Relaxed structures: InGaAlP3

In InGaAlP3, one Ga atom in 4 (site 1 of 2) was replaced by Si or Sb. All runs used one cell of 24 atoms, in which the atoms and the lattice relaxed.

InGaAlP3 (Pm), relaxed in optPBE-vdW (VASP):
{"group": "Pm", "cell": {"a": 6.957, "b": 4.004, "c": 9.813, "beta": 90.04}, "sites": [["Al", "1a", 0.9973, 0, 0.0009], ["Al", "1b", 0.1602, 0.5, 0.6738], ["Ga", "1a", 0.6728, 0, 0.6595], ["Ga", "1b", 0.8368, 0.5, 0.3332], ["In", "1a", 0.3307, 0, 0.3398], ["In", "1b", 0.505, 0.5, 0.9924], ["P", "1a", 0.3178, 0, 0.0795], ["P", "1a", 0.683, 0, 0.415], ["P", "1a", 0.9983, 0, 0.7557], ["P", "1b", 0.1482, 0.5, 0.4325], ["P", "1b", 0.5003, 0.5, 0.7302], ["P", "1b", 0.8496, 0.5, 0.0873]]}

Si substituting for Ga (site 1 of 2) in InGaAlP3 (Pm), 1 in 4, relaxed in r2SCAN (our DFT code):
24
Lattice="0 7.9321 0 6.8845 3.966 -0.0117 0.0166 -3.966 -9.6314" pbc="T T T"
Al 0.038 0 -9.609
Al 0.052 3.966 -9.621
P 4.697 0 -8.94
P 4.707 3.966 -8.877
P 1.063 -1.978 -8.763
P 1.063 1.978 -8.763
Ga 1.133 1.993 -6.38
In 4.607 3.966 -6.36
Ga 1.133 5.94 -6.38
In 4.616 7.932 -6.392
P 2.202 0 -5.559
P 2.191 3.966 -5.619
P 5.864 1.979 -5.492
P 5.864 5.953 -5.492
Si 2.291 0 -3.277
Ga 2.238 3.966 -3.263
Al 5.791 5.969 -3.154
Al 5.791 9.896 -3.154
P 3.416 1.933 -2.647
P 3.416 5.999 -2.647
P 0.083 0 -2.397
P 0.021 3.966 -2.353
In 3.393 1.963 -0.093
In 3.393 5.969 -0.093

Si substituting for Ga (site 1 of 2) in InGaAlP3 (Pm), 1 in 4, relaxed in PBEsol (our DFT code):
24
Lattice="0 7.9092 0 6.861 3.9546 -0.0098 0.0139 -3.9546 -9.597" pbc="T T T"
Al 0.038 0 -9.572
Al 0.053 3.955 -9.586
P 4.673 0 -8.91
P 4.684 3.955 -8.843
P 1.059 -1.972 -8.729
P 1.059 1.972 -8.729
Ga 1.13 1.986 -6.356
Ga 1.13 5.923 -6.356
In 4.597 7.909 -6.371
In 4.59 3.955 -6.335
P 2.183 3.955 -5.599
P 2.194 0 -5.543
P 5.84 1.973 -5.472
P 5.84 5.937 -5.472
Si 2.277 0 -3.266
Ga 2.228 3.955 -3.252
Al 5.771 5.951 -3.135
Al 5.771 9.867 -3.135
P 3.399 1.93 -2.637
P 3.399 5.979 -2.637
P 0.089 0 -2.391
P 0.024 3.955 -2.344
In 3.379 1.955 -0.094
In 3.379 5.954 -0.094

Si substituting for Ga (site 1 of 2) in InGaAlP3 (Pm), 1 in 4, relaxed in optPBE-vdW (VASP):
24
Lattice="0 8.0372 0 6.9606 4.0186 -0.0147 0.0208 -4.0186 -9.7582" pbc="T T T"
Al 0.056 4.019 -9.756
Al 0.037 0 -9.738
P 4.76 0 -9.061
P 4.767 4.019 -8.985
P 1.069 -2.004 -8.895
P 1.069 2.004 -8.895
Ga 1.15 2.019 -6.472
Ga 1.15 6.019 -6.472
In 4.679 8.037 -6.479
In 4.662 4.019 -6.436
P 2.215 4.019 -5.693
P 2.237 0 -5.634
P 5.932 2.005 -5.557
P 5.932 6.032 -5.557
Si 2.332 0 -3.323
Ga 2.265 4.019 -3.296
Al 5.852 6.049 -3.201
Al 5.852 10.025 -3.201
P 3.463 1.953 -2.68
P 3.463 6.084 -2.68
P 0.07 0 -2.426
P 6.957 8.037 -2.391
In 3.433 1.987 -0.094
In 3.433 6.05 -0.094

Sb substituting for Ga (site 1 of 2) in InGaAlP3 (Pm), 1 in 4, relaxed in r2SCAN (our DFT code):
24
Lattice="0 8.0367 0 7.0028 4.0184 -0.0256 0.036 -4.0184 -9.7106" pbc="T T T"
Al 6.998 0 -9.678
P 4.81 4.018 -8.991
P 1.096 -2.013 -8.895
P 4.789 0 -8.886
P 1.096 2.013 -8.895
Ga 1.171 -2.027 -6.505
Ga 1.171 2.027 -6.505
In 4.718 4.018 -6.443
In 4.753 8.037 -6.373
P 2.267 0 -5.807
P 2.258 4.018 -5.719
P 6.015 2.028 -5.56
P 6.015 6.008 -5.56
Ga 2.299 4.018 -3.341
Sb 2.276 0 -3.21
Al 5.897 6.039 -3.209
Al 5.897 10.034 -3.209
P 3.611 2.183 -2.611
P 3.611 5.854 -2.611
P 0.043 4.018 -2.404
P 6.701 4.018 -2.305
In 3.478 2.028 -0.059
In 3.478 6.009 -0.059
Al 0.018 4.018 -0.001

Sb substituting for Ga (site 1 of 2) in InGaAlP3 (Pm), 1 in 4, relaxed in PBEsol (our DFT code):
24
Lattice="0 8.0437 0 6.9691 4.0218 -0.0092 0.0134 -4.0218 -9.6283" pbc="T T T"
Al 6.962 8.044 -9.575
P 4.752 4.022 -8.922
P 1.073 -2.008 -8.82
P 4.747 0 -8.79
P 1.073 2.008 -8.82
Ga 1.147 -2.029 -6.439
Ga 1.147 2.029 -6.439
In 4.671 4.022 -6.387
In 4.689 8.044 -6.28
P 2.21 0 -5.696
P 2.223 4.022 -5.684
P 5.955 2.031 -5.517
P 5.955 6.013 -5.517
Ga 2.255 4.022 -3.326
Al 5.87 6.046 -3.177
Al 5.87 10.041 -3.177
Sb 2.302 8.044 -3.117
P 3.591 2.226 -2.584
P 3.591 5.818 -2.584
P 0.029 4.022 -2.393
P 6.73 4.022 -2.31
In 3.466 2.042 -0.049
Al 0.018 4.022 -0.001
In 3.466 6.002 -0.049

Sb substituting for Ga (site 1 of 2) in InGaAlP3 (Pm), 1 in 4, relaxed in optPBE-vdW (VASP):
24
Lattice="0 8.137 0 7.0852 4.0685 -0.0202 0.0286 -4.0685 -9.8387" pbc="T T T"
Al 7.067 0 -9.801
P 4.867 4.069 -9.102
P 1.083 -2.042 -9.025
P 4.847 0 -8.991
P 1.083 2.042 -9.025
Ga 1.18 -2.057 -6.595
Ga 1.18 2.057 -6.595
In 4.778 4.069 -6.522
In 4.811 8.137 -6.446
P 2.289 0 -5.919
P 2.286 4.069 -5.806
P 6.081 2.054 -5.612
P 6.081 6.084 -5.612
Ga 2.331 4.069 -3.394
Sb 2.284 0 -3.279
Al 5.968 6.109 -3.24
Al 5.968 10.165 -3.24
P 3.656 2.2 -2.629
P 3.656 5.937 -2.629
P 0.031 4.069 -2.431
P 6.785 4.069 -2.321
In 3.518 2.056 -0.041
Al 0.015 4.069 -0.007
In 3.518 6.081 -0.041
